Computed properties of Cd3Be2S5 (R3m)

This crystal was built from Cd3Zn2S5 (R3m; itself made from CdS by substitution) by replacing Zn by Be.

How was it computed?
PBE: plane-wave DFT (Quantum ESPRESSO), gave the structure
mBJ: DFT with a model potential (VASP), at the PBE geometry
PET-OMat-S: machine-learned potential, relaxed for itself

Computing times, on virtual CPUs of a shared server
Method | k-points | One run
PBE (Quantum ESPRESSO) | 7×7×7 | 2 min on 8 CPUs
mBJ (VASP) | 7×7×7 | not given
PET-OMat-S | n/a | under 1 s on 1 CPU
One run is the wall time to compute the 10-atom cell from scratch, at fixed geometry with those k-points, plus any analysis of its bands, orbitals and charges, which differs between methods.

The formation energy's elemental references include the S8 molecule.

Where are the atoms?
The crystal is trigonal (R3m). Its primitive cell in fractional coordinates:
a, b, c = 3.87, 3.87, 16.472 Å; α, β, γ = 90°, 96.75°, 120°
S 0.886 0.943 0.829
S 0.1102 0.5551 0.6654
S 0.294 0.147 0.441
S 0.5182 0.7591 0.2773
S 0.7031 0.3515 0.0546
Be 0.1944 0.5972 0.7916
Be 0.6024 0.8012 0.4036
Cd 0.9892 0.9946 0.9838
Cd 0.3972 0.1986 0.5958
Cd 0.8053 0.4027 0.208

What does the calculation predict?
Band gap (eV): PBE gives 1.58, mBJ gives 2.83
Formation energy (eV/atom): PBE gives −0.666, PET-OMat-S gives −0.671
Volume per atom (Å³): PBE gives 21.17, PET-OMat-S gives 21.18
Bulk modulus (GPa): PET-OMat-S gives 60
Harmonic-mean electron mass (m_e): PBE gives 0.201, mBJ gives 0.314
Harmonic-mean hole mass (m_e): PBE gives 0.47, mBJ gives 0.69

In PBE the gap is direct; the valence edge is mainly S p; the conduction edge is mainly Cd s and S s.

What is known of its stability?
At 0 K, PET-OMat-S finds no imaginary vibration in a supercell of 40 atoms.